Tetragonal Y4AuCd from first principles

Y4AuCd was modelled from Y4AgZn (P4/mmm) by replacing Ag by Au, then replacing Zn by Cd.

Method
The geometry is from PBEsol (VASP, 450 eV cutoff) under symmetry constraints. Values from the machine-learned potential MACE-MPA-0, r2SCAN (VASP) and SCAN+rVV10 (VASP) follow a separate relaxation.

Computing times, on virtual CPUs of a shared Intel Xeon server
Method | k-points | One run
PBEsol (VASP) | 11×11×3 | 1.7 min on 1 CPU
r2SCAN (VASP) | 11×11×3 | 4.4 min on 2 CPUs
SCAN+rVV10 (VASP) | 11×11×3 | 3.6 min on 8 CPUs
MACE-MPA-0 | n/a | under 1 s on 1 CPU
One run is the wall time to compute the 6-atom cell from scratch, at fixed geometry with those k-points, plus any analysis of its bands, orbitals and charges, which differs between methods.

SCAN+rVV10 is the meta-GGA SCAN with nonlocal correlation for dispersion forces. The density of states is a broadened average over interpolated bands, and can be 20% or more from the value at the Fermi level itself.

Structure
Tetragonal, P4/mmm (No. 123), with a = 3.597 Å, c = 12.211 Å
Cd 1d (1/2, 1/2, 1/2)
Y 2g (0, 0, 0.3421), 2h (1/2, 1/2, 0.1389)
Au 1a (0, 0, 0)

Properties
Property | PBEsol | MACE-MPA-0 | r2SCAN | SCAN+rVV10
Formation energy (eV/atom) | −0.375 | −0.382 | −0.414 | −0.502
Volume per atom (Å³) | 26.33 | 28.03 | 27.97 | 27.39
Bulk modulus (GPa) | 56 | 52 | 55 | n/a
Density of states at E_F (states/eV per atom) | 1.70 | n/a | 1.61 | 1.60
Shear modulus (GPa) | 24 | 23 | 25 | n/a
Debye temperature from elasticity (K) | 206 | 207 | 212 | n/a
Highest phonon at Γ (cm⁻¹) | 150 | 112 | 141 | n/a

It has no band gap in PBEsol, and the states at the Fermi level are mainly Y d.

Stability
At 0 K, PBEsol finds no imaginary vibration at the zone centre.